Crystal record: Sc4GeSe2O (P2/m)

Sc4GeSe2O was built from Sc4GeSe2S (P2/m) by replacing S by O.

How was it computed?
Structure relaxed by r2SCAN in a DFT program. Relaxed separately: the hybrid HSE06, PBEsol and the machine-learned potential MACE-MPA-0.

Computing times, on virtual CPUs of a shared Intel Xeon server
Method | k-points | One run
r2SCAN | 6×10×6 | 2.8 min on 2 CPUs
PBEsol | 6×10×6 | 3.1 min on 1 CPU
r2SCAN (second run) | 6×10×6 | 1.8 min on 2 CPUs
HSE06 | 5×8×5 | 2.4 min on 4 CPUs
MACE-MPA-0 | n/a | 1.3 s on 1 CPU
One run is the wall time to compute the 8-atom cell from scratch, at fixed geometry with those k-points, plus any analysis of its bands, orbitals and charges, which differs between methods.

A machine-learned potential finds that this structure, once disturbed, distorts and gains at least 17 meV per atom. HSE06 tends to make a metal's bands too wide and its moments too large, so a GGA is often nearer to measurement. The density of states is a broadened average over interpolated bands, and can be 20% or more from the value at the Fermi level itself.

Where are the atoms?
The crystal is monoclinic (P2/m). Its primitive cell in extended XYZ format, in Å:
8
Lattice="6.3574 0 -0.0002 0 3.7042 0 -2.1336 0 6.1825" pbc="T T T"
O 3.179 1.852 0
Sc 0.086 0 4.869
Sc 4.138 0 1.313
Sc 1.228 1.852 1.345
Sc 2.996 1.852 4.837
Ge 0 0 0
Se -1.067 1.852 3.091
Se 2.112 0 3.091

What does the calculation predict?
Property | r2SCAN | HSE06 | PBEsol | MACE-MPA-0
Formation energy (eV/atom) | −1.811 | −1.726 | −1.691 | −1.678
Volume per atom (Å³) | 18.20 | 18.11 | 17.60 | 18.31
Bulk modulus (GPa) | n/a | n/a | 98 | 83
Density of states at E_F (states/eV per atom) | 0.41 | 0.34 | 0.43 | n/a
Shear modulus (GPa) | n/a | n/a | 61 | 53
Debye temperature from elasticity (K) | n/a | n/a | 442 | 415
Highest phonon at Γ (cm⁻¹) | 327 | n/a | 333 | 276

It has no band gap in r2SCAN, and the states at the Fermi level are mainly Sc d. It has none in HSE06 either.

What is known of its stability?
At 0 K, r2SCAN finds no imaginary vibration at the zone centre.